Relaxed structures: CuZn

In CuZn, every Cu atom was replaced by Ni, Ag or Au. Each began in the structure of CuZn, and the atoms and the lattice relaxed within its symmetry.

AgZn (Pm-3m), held on the lattice of CuZn, relaxed in PBE (VASP):
{"group": "Pm-3m", "cell": {"a": 2.968}, "sites": [["Ag", "1a", 0, 0, 0], ["Zn", "1b", 0.5, 0.5, 0.5]]}
